Relaxed structures: ScBi

Films of ScBi with (001) faces were cut to different thicknesses. Each has the bulk's composition, and bare surfaces. The in-plane lattice was held at the bulk's, and all atoms relaxed.

The (001) surface of ScBi (Fm-3m), 9.0 Å film, relaxed in PBEsol (Quantum ESPRESSO):
6
Lattice="4.1976 0 0 0 4.1976 0 0 0 19.0139" pbc="T T F"
Bi 0 0 6.406
Sc 2.099 2.099 6.652
Sc 0 0 9.507
Bi 2.099 2.099 9.507
Sc 2.099 2.099 12.362
Bi 0 0 12.608

The (001) surface of ScBi (Fm-3m), 12.0 Å film, relaxed in PBEsol (Quantum ESPRESSO):
8
Lattice="4.1976 0 0 0 4.1976 0 0 0 22.0208" pbc="T T F"
Bi 0 0 6.371
Sc 2.099 2.099 6.74
Sc 0 0 9.416
Bi 2.099 2.099 9.623
Bi 0 0 12.398
Sc 2.099 2.099 12.605
Sc 0 0 15.281
Bi 2.099 2.099 15.65

The (001) surface of ScBi (Fm-3m), 15.0 Å film, relaxed in PBEsol (Quantum ESPRESSO):
10
Lattice="4.1976 0 0 0 4.1976 0 0 0 25.0277" pbc="T T F"
Bi 0 0 6.417
Sc 2.099 2.099 6.712
Sc 0 0 9.503
Bi 2.099 2.099 9.579
Bi 0 0 12.514
Sc 2.099 2.099 12.514
Bi 2.099 2.099 15.448
Sc 0 0 15.525
Sc 2.099 2.099 18.315
Bi 0 0 18.61

The (001) surface of ScBi (Fm-3m), 18.0 Å film, relaxed in PBEsol (Quantum ESPRESSO):
12
Lattice="4.1976 0 0 0 4.1976 0 0 0 28.0346" pbc="T T F"
Bi 0 0 6.42
Sc 2.099 2.099 6.756
Sc 0 0 9.483
Bi 2.099 2.099 9.633
Bi 0 0 12.476
Sc 2.099 2.099 12.598
Sc 0 0 15.436
Bi 2.099 2.099 15.558
Bi 0 0 18.402
Sc 2.099 2.099 18.551
Sc 0 0 21.278
Bi 2.099 2.099 21.615
